Computed properties of Sn4Si3C (P3m1)

This crystal was derived from Ge4Si3C (P3m1; itself made from Ge by substitution) by replacing Ge by Sn.

Method
PBE: plane-wave DFT (VASP), gave the structure
SevenNet-l3i5: machine-learned potential, relaxed for itself

Computing times, on virtual CPUs of a shared server
Method | k-points | One run
PBE (VASP) | 11×11×3 | 3.8 min on 1 CPU
r2SCAN (VASP) | 11×11×3 | 7.6 min on 1 CPU
SevenNet-l3i5 | n/a | under 1 s on 1 CPU
One run is the wall time to compute the 8-atom cell from scratch, at fixed geometry with those k-points, plus any analysis of its bands, orbitals and charges, which differs between methods.

The density of states is a broadened average over interpolated bands, and can be 20% or more from the value at the Fermi level itself. The formation energy's elemental references include diamond-cubic C.

Properties
Property | PBE | SevenNet-l3i5
Formation energy (eV/atom) | 0.446 | 0.456
Volume per atom (Å³) | 24.99 | 25.05
Bulk modulus (GPa) | n/a | 57
Density of states at E_F (states/eV per atom) | 0.09 | n/a

It has no band gap in PBE, and the states at the Fermi level are mainly Sn p and Si p.

Stability
At 0 K, SevenNet-l3i5 finds no imaginary vibration in a supercell of 32 atoms. In PBE it is unstable against its elements.

Structure
The crystal is trigonal (P3m1). Its primitive cell in POSCAR format:
Sn4Si3C
1.0
2.0563 -3.5616 0
-4.1126 0 0
0 0 -13.6476
C Si Sn
1 3 4
Direct
0 0 0.9627
0.6667 0.3333 0.7254
0.6667 0.3333 0.553
0.6667 0.3333 0.2011
0 0 0.7992
0 0 0.4807
0 0 0.271
0.6667 0.3333 0.0069